C14H14F2N2OZn (P-1)

C14H14F2N2OZn was derived from C14H14Cl2N2OZn (P-1) by replacing Cl by F.

Method
HSE06+D3: hybrid DFT (VASP), gave the structure
G0W0@PBEsol: many-body GW (VASP), at the HSE06+D3 geometry

Computing times, on virtual CPUs of a shared AMD EPYC server
Method | k-points | One run
HSE06+D3 (VASP) | 2×2×2 | not given
r2SCAN+D3(BJ) (our DFT code) | 3×3×2 | 1.7 min on 2 CPUs
rMS-RPBEl (VASP) | 3×3×2 | not given
r2SCAN+D3(BJ)-ATM (our DFT code) | 3×3×2 | 57 s on 2 CPUs
DD-RSH-CAM (VASP) | 2×2×1 | not given
G0W0@PBEsol (VASP) | 1×1×1 | not given
evGW0@r2SCAN (VASP) | 1×1×1 | not given
One run is the wall time to compute the 68-atom cell from scratch, at fixed geometry with those k-points, plus any analysis of its bands, orbitals and charges, which differs between methods. One run of DD-RSH-CAM (VASP) leaves out the run for its permittivity. Semilocal runs correct the energies, forces and stresses of HSE06+D3 (VASP) for a coarse k-mesh, and a single run's time leaves them out.

The G0W0@PBEsol gap is rough, as its basis and k-mesh aren't fully converged. HSE06+D3 (VASP): In tests on layered crystals, this functional mostly had a layer's own lattice within 1%, but put the layers 2 to 3% too far apart. The HSE06+D3 k-mesh is coarse, which can put its gap about 0.05 eV off.

Structure
The crystal is triclinic (P-1). Its primitive cell in POSCAR format:
C14H14F2N2OZn
1.0
7.5398 0.4734 0.0872
0.2519 8.7337 -0.2496
-0.5305 -1.2009 9.8735
H C N O F Zn
28 28 4 2 4 2
Direct
0.8647 0.092 0.9573
0.1353 0.908 0.0427
0.8544 0.9492 0.1607
0.1456 0.0508 0.8393
0.7585 0.0959 0.3763
0.2415 0.9041 0.6237
0.8244 0.3332 0.8629
0.1756 0.6668 0.1371
0.5995 0.4254 0.6064
0.4005 0.5746 0.3936
0.7724 0.2768 0.5648
0.2276 0.7232 0.4352
0.5478 0.2501 0.5051
0.4522 0.7499 0.4949
0.9106 0.4729 0.7392
0.0894 0.5271 0.2608
0.9018 0.6439 0.5648
0.0982 0.3561 0.4352
0.5964 0.9987 0.8182
0.4036 0.0013 0.1818
0.596 0.8238 0.9937
0.404 0.1762 0.0063
0.7793 0.8756 0.476
0.2207 0.1244 0.524
0.8669 0.0145 0.6036
0.1331 0.9855 0.3964
0.6354 0.0172 0.5767
0.3646 0.9828 0.4233
0.7816 0.3095 0.0735
0.2184 0.6905 0.9265
0.8266 0.1514 0.056
0.1734 0.8486 0.944
0.8195 0.0733 0.1672
0.1805 0.9267 0.8328
0.7662 0.1548 0.2895
0.2338 0.8452 0.7105
0.7238 0.3153 0.2992
0.2762 0.6847 0.7008
0.7865 0.3973 0.9607
0.2135 0.6027 0.0393
0.648 0.3331 0.5289
0.352 0.6669 0.4711
0.7513 0.6371 0.878
0.2487 0.3629 0.122
0.8381 0.5866 0.7568
0.1619 0.4134 0.2432
0.8357 0.6841 0.6595
0.1643 0.3159 0.3405
0.7504 0.8336 0.6804
0.2496 0.1664 0.3196
0.664 0.8828 0.8018
0.336 0.1172 0.1982
0.665 0.7861 0.8999
0.335 0.2139 0.1001
0.7572 0.9402 0.5773
0.2428 0.0598 0.4227
0.7315 0.3902 0.1936
0.2685 0.6098 0.8064
0.7476 0.5444 0.9812
0.2524 0.4556 0.0188
0.675 0.4058 0.4129
0.325 0.5942 0.5871
0.487 0.7467 0.2137
0.513 0.2533 0.7863
0.9005 0.7292 0.2608
0.0995 0.2708 0.7392
0.7017 0.6266 0.186
0.2983 0.3734 0.814

Properties
Property | HSE06+D3 | G0W0@PBEsol
Band gap (eV) | 2.78 | 3.82
Volume per atom (Å³) | 9.52 | n/a

In HSE06+D3 the gap is nearly direct; the valence edge is mainly C p; the conduction edge is mainly C p and N p. The self-consistent evGW0@r2SCAN in the program VASP gives a band gap of 4.29 eV. rVV10 in our DFT code disagrees on the band gap, giving 1.77 eV.